Relaxed structures: YSc6N7

One point defect at a time was put into YSc6N7: Sc vacancy (site 1 of 3); Sc vacancy (site 2 of 3). The perfect cell has 28 atoms. Its lattice was held, and the atoms relaxed.

YSc6N7 (Immm), relaxed in r2SCAN:
{"group": "Immm", "cell": {"a": 3.218, "b": 4.572, "c": 22.582}, "sites": [["N", "2b", 0, 0.5, 0.5], ["N", "4j", 0, 0.5, 0.077], ["N", "4j", 0, 0.5, 0.2158], ["N", "4j", 0, 0.5, 0.3561], ["Sc", "4i", 0, 0, 0.0746], ["Sc", "4i", 0, 0, 0.215], ["Sc", "4i", 0, 0, 0.3548], ["Y", "2c", 0, 0, 0.5]]}

YSc6N7 (Immm), relaxed in PBEsol:
{"group": "Immm", "cell": {"a": 3.195, "b": 4.538, "c": 22.419}, "sites": [["N", "2b", 0, 0.5, 0.5], ["N", "4j", 0, 0.5, 0.0769], ["N", "4j", 0, 0.5, 0.2158], ["N", "4j", 0, 0.5, 0.3561], ["Sc", "4i", 0, 0, 0.0745], ["Sc", "4i", 0, 0, 0.215], ["Sc", "4i", 0, 0, 0.3548], ["Y", "2c", 0, 0, 0.5]]}

A neutral Sc vacancy (site 1 of 3) in YSc6N7 (Immm), 28-atom cell, relaxed in r2SCAN:
27
Lattice="3.2181 4.572 0 3.2181 -4.572 0 1.609 2.286 -11.2909" pbc="T T T"
N 3.236 2.286 -11.22
N 6.419 2.285 -11.22
N 4.826 -0.005 -9.577
Sc 1.609 2.286 -9.602
Sc 4.827 2.286 -9.594
N 4.828 4.577 -9.577
Sc 3.218 0 -8.029
N 3.217 2.308 -8.031
N 6.437 2.264 -8.031
Sc 3.218 4.572 -7.913
N 4.74 0.001 -6.541
N 4.915 4.571 -6.541
Sc 1.609 2.286 -6.394
Sc 4.827 2.286 -6.394
N 3.218 -2.115 -4.872
N 3.218 2.115 -4.872
Sc 3.218 0 -4.846
Sc 1.609 2.286 -3.329
Sc 4.827 2.286 -3.332
N 1.701 -0.001 -3.134
N 4.735 0.001 -3.134
Sc 3.218 4.572 -1.833
N 3.22 -2.32 -1.741
Sc 3.218 0 -1.673
N 3.216 2.32 -1.741
Y 1.609 2.286 -0.015
Y 4.827 2.286 -0.033

A neutral Sc vacancy (site 1 of 3) in YSc6N7 (Immm), 28-atom cell, relaxed in PBEsol:
27
Lattice="3.1953 4.5381 0 3.1953 -4.5381 0 1.5976 2.2691 -11.2094" pbc="T T T"
N 3.21 2.27 -11.142
N 6.376 2.269 -11.142
N 4.793 -0.005 -9.509
Sc 1.598 2.269 -9.533
Sc 4.793 2.269 -9.526
N 4.793 4.543 -9.509
Sc 3.195 0 -7.97
N 6.392 2.248 -7.972
N 3.194 2.29 -7.972
Sc 3.195 4.538 -7.859
N 4.708 0.001 -6.491
N 4.878 4.537 -6.491
Sc 1.598 2.269 -6.351
Sc 4.793 2.269 -6.351
N 3.195 -2.103 -4.836
Sc 3.195 0 -4.811
N 3.195 2.103 -4.836
Sc 1.598 2.269 -3.305
Sc 4.793 2.269 -3.308
N 1.687 -0.001 -3.115
N 4.703 0.001 -3.115
Sc 3.195 4.538 -1.809
N 3.197 -2.302 -1.728
Sc 3.195 0 -1.659
N 3.193 2.302 -1.728
Y 1.598 2.269 -0.014
Y 4.793 2.269 -0.031

A neutral Sc vacancy (site 2 of 3) in YSc6N7 (Immm), 28-atom cell, relaxed in r2SCAN:
27
Lattice="3.2181 4.572 0 3.2181 -4.572 0 1.609 2.286 -11.2909" pbc="T T T"
N 3.216 2.274 -11.269
N 6.438 2.298 -11.269
Y 3.218 4.572 -11.258
Sc 1.609 2.286 -9.625
Sc 4.827 2.286 -9.6
N 4.821 0.003 -9.54
N 4.833 4.569 -9.54
N 3.213 2.285 -8.067
N 6.441 2.287 -8.067
Sc 3.218 0 -8.003
Sc 3.218 4.572 -7.984
Sc 1.609 2.286 -6.455
N 4.827 0.024 -6.426
N 4.827 4.548 -6.426
Sc 4.827 2.286 -6.323
N 3.305 -2.287 -4.982
N 3.131 2.287 -4.982
Sc 3.218 0 -4.808
Sc 3.218 4.572 -4.804
Sc 1.609 2.286 -3.283
N 4.827 -0.155 -3.248
N 1.609 0.155 -3.248
Sc 3.218 0 -1.742
Sc 3.218 4.572 -1.742
N 3.316 -2.286 -1.644
N 3.12 2.286 -1.644
Y 4.827 2.286 -0.108

A neutral Sc vacancy (site 2 of 3) in YSc6N7 (Immm), 28-atom cell, relaxed in PBEsol:
27
Lattice="3.1953 4.5381 0 3.1953 -4.5381 0 1.5976 2.2691 -11.2094" pbc="T T T"
N 3.194 2.257 -11.188
N 6.392 2.281 -11.188
Y 3.195 4.538 -11.18
Sc 1.598 2.269 -9.555
N 4.787 0.003 -9.472
Sc 4.793 2.269 -9.533
N 4.799 4.535 -9.472
N 3.192 2.268 -8.006
N 6.394 2.27 -8.006
Sc 3.195 0 -7.944
Sc 3.195 4.538 -7.928
N 4.793 0.024 -6.379
Sc 1.598 2.269 -6.409
N 4.793 4.514 -6.379
Sc 4.793 2.269 -6.285
N 3.28 -2.27 -4.942
N 3.111 2.27 -4.942
Sc 3.195 0 -4.774
Sc 3.195 4.538 -4.771
Sc 1.598 2.269 -3.261
N 4.793 -0.151 -3.225
N 1.598 0.151 -3.225
Sc 3.195 0 -1.725
Sc 3.195 4.538 -1.725
N 3.289 -2.269 -1.633
N 3.101 2.269 -1.633
Y 4.793 2.269 -0.105
